Relaxed structures: CuMoO4

Films of CuMoO4 with (110) faces were cut to different thicknesses. Each has the bulk's composition, and bare surfaces. Indices refer to the conventional cell of the ordered crystal (Cmcm). The in-plane lattice was held at the bulk's, and all atoms relaxed.

The (110) surface of CuMoO4 (Cmcm), 4.8 Å film, spin-polarized, relaxed in r2SCAN:
12
Lattice="5.885 0 0 0 5.4109 0 0 0 16.4733" pbc="T T F"
O 3.033 0.004 5.881
O 5.794 0.004 5.881
Mo 4.414 5.283 6.847
O 4.414 3.672 7.806
O 4.414 1.239 8.14
Cu 0 2.495 8.237
Cu 2.942 2.495 8.237
O 1.471 3.752 8.334
O 1.471 1.319 8.667
Mo 1.471 5.119 9.626
O 0.091 4.986 10.592
O 2.852 4.986 10.592

The (110) surface of CuMoO4 (Cmcm), 4.8 Å film, spin-polarized, relaxed in PBEsol:
12
Lattice="5.8683 0 0 0 5.4043 0 0 0 16.4733" pbc="T T F"
O 3.021 5.378 5.867
O 5.782 5.378 5.867
Mo 4.401 5.266 6.842
O 4.401 3.667 7.821
O 4.401 1.246 8.118
Cu 0 2.492 8.237
Cu 2.934 2.492 8.237
O 1.467 3.738 8.356
O 1.467 1.317 8.652
Mo 1.467 5.123 9.631
O 0.087 5.011 10.606
O 2.847 5.011 10.606

The (110) surface of CuMoO4 (Cmcm), 4.8 Å film, spin-polarized, relaxed in HSE06 (doubtful):
12
Lattice="5.9282 0 0 0 5.4958 0 0 0 16.4733" pbc="T T F"
O 3.081 5.301 5.877
O 5.812 5.301 5.877
Mo 4.446 5.289 6.848
O 4.446 3.767 7.936
O 4.446 1.296 7.962
Cu 0 2.534 8.237
Cu 2.964 2.534 8.237
O 1.482 1.302 8.537
O 1.482 3.773 8.511
Mo 1.482 5.276 9.626
O 0.117 5.264 10.596
O 2.848 5.264 10.596

The (110) surface of CuMoO4 (Cmcm), 9.6 Å film, spin-polarized, relaxed in HSE06 (doubtful):
24
Lattice="5.9282 0 0 0 5.4958 0 0 0 21.2687" pbc="T T F"
Mo 4.446 0.479 6.604
O 4.446 4.264 6.848
O 3.018 1.336 7.079
O 5.875 1.336 7.079
O 1.482 3.552 7.236
Cu 0.015 2.969 8.234
Cu 2.949 2.969 8.234
O 4.446 2.376 9.321
O 0.107 4.597 9.37
O 2.857 4.597 9.37
O 1.482 1.54 9.696
Mo 1.482 5.36 10.104
Mo 4.446 2.244 11.164
O 4.446 0.568 11.573
O 3.071 3.007 11.899
O 5.821 3.007 11.899
O 1.482 5.227 11.948
Cu 2.979 4.635 13.035
Cu 5.914 4.635 13.035
O 4.446 4.051 14.032
O 0.054 0.772 14.19
O 2.91 0.772 14.19
O 1.482 3.34 14.421
Mo 1.482 1.629 14.665

The (110) surface of CuMoO4 (Cmcm), 14.4 Å film, spin-polarized, relaxed in r2SCAN:
36
Lattice="5.885 0 0 0 5.4109 0 0 0 26.064" pbc="T T F"
Mo 4.414 5.154 6.622
O 3.012 0.687 6.901
O 5.816 0.687 6.901
O 1.471 3.171 7.227
O 4.414 3.417 7.187
Cu 0.037 2.563 8.229
Cu 2.905 2.563 8.229
O 1.471 1.677 9.321
O 4.414 2.026 9.408
O 0.08 4.56 9.428
O 2.863 4.56 9.428
Mo 1.471 5.388 9.995
Mo 4.414 2.142 11.262
O 1.471 0.093 11.844
O 3.035 3.002 11.799
O 5.793 3.002 11.799
O 4.414 0.443 11.993
Cu 0 4.991 13.032
Cu 2.942 4.991 13.032
O 1.471 4.127 14.071
O 4.414 4.477 14.22
O 0.092 1.568 14.265
O 2.85 1.568 14.265
Mo 1.471 2.428 14.802
Mo 4.414 4.593 16.069
O 3.022 0.01 16.636
O 5.805 0.01 16.636
O 1.471 2.544 16.656
O 4.414 2.893 16.743
Cu 2.98 2.008 17.835
Cu 5.848 2.008 17.835
O 4.414 1.4 18.837
O 1.471 1.153 18.877
O 0.069 3.883 19.163
O 2.873 3.883 19.163
Mo 1.471 4.827 19.442

The (110) surface of CuMoO4 (Cmcm), 14.4 Å film, spin-polarized, relaxed in PBEsol:
36
Lattice="5.8683 0 0 0 5.4043 0 0 0 26.064" pbc="T T F"
Mo 4.401 5.167 6.624
O 3.012 0.704 6.942
O 5.791 0.704 6.942
O 4.401 3.447 7.189
O 1.467 3.162 7.29
Cu 0.049 2.603 8.271
Cu 2.885 2.603 8.271
O 1.467 1.662 9.353
O 4.401 2.048 9.399
O 0.069 4.538 9.436
O 2.865 4.538 9.436
Mo 1.467 5.366 10.009
Mo 4.401 2.138 11.261
O 3.023 2.997 11.808
O 5.779 2.997 11.808
O 1.467 0.08 11.858
O 4.401 0.436 11.989
Cu 0 4.984 13.032
Cu 2.934 4.984 13.032
O 1.467 4.129 14.075
O 4.401 4.484 14.206
O 0.089 1.567 14.256
O 2.845 1.567 14.256
Mo 1.467 2.427 14.803
Mo 4.401 4.603 16.055
O 3.003 0.027 16.628
O 5.8 0.027 16.628
O 1.467 2.517 16.665
O 4.401 2.903 16.711
Cu 2.983 1.961 17.793
Cu 5.819 1.961 17.793
O 4.401 1.402 18.774
O 1.467 1.117 18.875
O 0.078 3.86 19.122
O 2.856 3.86 19.122
Mo 1.467 4.802 19.44

The (110) surface of CuMoO4 (Cmcm), 14.4 Å film, spin-polarized, relaxed in HSE06:
36
Lattice="5.9282 0 0 0 5.4958 0 0 0 26.064" pbc="T T F"
Mo 4.446 5.108 6.58
O 3.057 0.559 6.806
O 5.835 0.559 6.806
O 1.482 3.113 7.165
O 4.446 3.393 7.206
Cu 0.021 2.53 8.23
Cu 2.943 2.53 8.23
O 1.482 1.612 9.267
O 4.446 2.003 9.431
O 0.108 4.596 9.421
O 2.856 4.596 9.421
Mo 1.482 5.428 9.971
Mo 4.446 2.136 11.269
O 1.482 0.048 11.809
O 3.082 2.997 11.782
O 5.811 2.997 11.782
O 4.446 0.452 12.017
Cu 0 5.069 13.032
Cu 2.964 5.069 13.032
O 1.482 4.19 14.047
O 0.118 1.645 14.282
O 2.846 1.645 14.282
O 4.446 4.593 14.255
Mo 1.482 2.506 14.795
Mo 4.446 4.709 16.093
O 3.073 0.046 16.643
O 5.82 0.046 16.643
O 1.482 2.639 16.633
O 4.446 3.03 16.797
Cu 2.985 2.112 17.834
Cu 5.907 2.112 17.834
O 1.482 1.249 18.858
O 4.446 1.528 18.899
O 0.093 4.083 19.258
O 2.871 4.083 19.258
Mo 1.482 5.03 19.484
